Relaxed structures: Ag2LiCl2Br

Films of Ag2LiCl2Br with (11-20) faces were cut to different thicknesses. Each has the bulk's composition, and bare surfaces. The in-plane lattice was held at the bulk's, and all atoms relaxed.

Ag2LiCl2Br (P3m1), relaxed in PBEsol (VASP):
{"group": "P3m1", "cell": {"a": 3.847, "c": 9.402}, "sites": [["Ag", "1a", 0, 0, 0.0031], ["Ag", "1c", "2/3", "1/3", 0.3391], ["Br", "1c", "2/3", "1/3", 0.8214], ["Cl", "1a", 0, 0, 0.5101], ["Cl", "1b", "1/3", "2/3", 0.1745], ["Li", "1b", "1/3", "2/3", 0.6518]]}

The (11-20) surface of Ag2LiCl2Br (P3m1), 3.8 Å film, relaxed in PBEsol (VASP):
12
Lattice="9.402 0 0 0 6.6623 0 0 0 14.9233" pbc="T T F"
Br 1.095 4.868 5.761
Cl 7.622 1.102 5.889
Cl 4.374 2.827 6.62
Li 3.365 4.825 6.785
Ag 0.239 0.11 7.241
Ag 6.812 2.925 7.326
Ag 6.812 6.256 7.597
Ag 0.239 3.441 7.682
Li 3.365 1.494 8.138
Cl 4.374 6.158 8.303
Cl 7.622 4.433 9.034
Br 1.095 1.536 9.162

The (11-20) surface of Ag2LiCl2Br (P3m1), 5.8 Å film, relaxed in PBEsol (VASP):
18
Lattice="9.402 0 0 0 6.6623 0 0 0 16.8466" pbc="T T F"
Cl 7.111 1.386 5.64
Br 9.249 4.899 5.841
Ag 6.695 5.591 6.123
Cl 4.425 4.611 6.151
Li 5.401 2.568 6.702
Ag 8.995 2.572 6.932
Ag 7.403 0.618 8.423
Cl 4.818 0.943 8.423
Br 0.988 1.006 8.423
Cl 6.713 3.777 8.423
Ag 9.276 5.11 8.423
Li 4.576 5.25 8.423
Ag 8.995 2.572 9.914
Li 5.401 2.568 10.144
Cl 4.425 4.611 10.696
Ag 6.695 5.591 10.724
Br 9.249 4.899 11.005
Cl 7.111 1.386 11.207

The (11-20) surface of Ag2LiCl2Br (P3m1), 7.7 Å film, relaxed in PBEsol (VASP):
24
Lattice="9.402 0 0 0 6.6623 0 0 0 18.7699" pbc="T T F"
Br 1.065 5.08 5.518
Cl 7.896 1.128 5.729
Ag 0.075 2.973 6.536
Cl 4.144 2.959 6.455
Li 3.292 5.051 6.646
Ag 6.559 2.853 6.862
Ag 6.962 0.167 7.809
Ag 0.32 5.646 7.94
Cl 4.388 6.308 8.281
Br 1.183 1.512 8.438
Li 3.708 1.887 8.455
Cl 7.419 4.41 8.577
Cl 7.419 1.079 10.192
Br 1.183 4.843 10.332
Li 3.708 5.218 10.315
Cl 4.388 2.977 10.489
Ag 0.32 2.315 10.83
Ag 6.962 3.498 10.961
Ag 6.559 6.185 11.908
Li 3.292 1.72 12.124
Ag 0.075 6.305 12.234
Cl 4.144 6.29 12.315
Cl 7.896 4.459 13.041
Br 1.065 1.748 13.252
